Relaxed structures: BaZrO3

In BaZrO3, every Ba atom was replaced by Mg, Sr or Pb. Each began in the structure of BaZrO3, and the atoms and the lattice relaxed within its symmetry.

PbZrO3 (I4/mcm), unstable to distortion according to a learned potential, relaxed in PBE (VASP):
{"group": "I4/mcm", "cell": {"a": 5.851, "c": 8.437}, "sites": [["O", "4a", 0, 0, 0.25], ["O", "8h", 0.1971, 0.3029, 0], ["Pb", "4b", 0, 0.5, 0.25], ["Zr", "4c", 0, 0, 0]]}

SrZrO3 (I4/mcm), held on the lattice of BaZrO3, relaxed in PBE (VASP):
{"group": "I4/mcm", "cell": {"a": 5.99, "c": 8.473}, "sites": [["O", "4a", 0, 0, 0.25], ["O", "8h", 0.2016, 0.2984, 0], ["Sr", "4b", 0, 0.5, 0.25], ["Zr", "4c", 0, 0, 0]]}
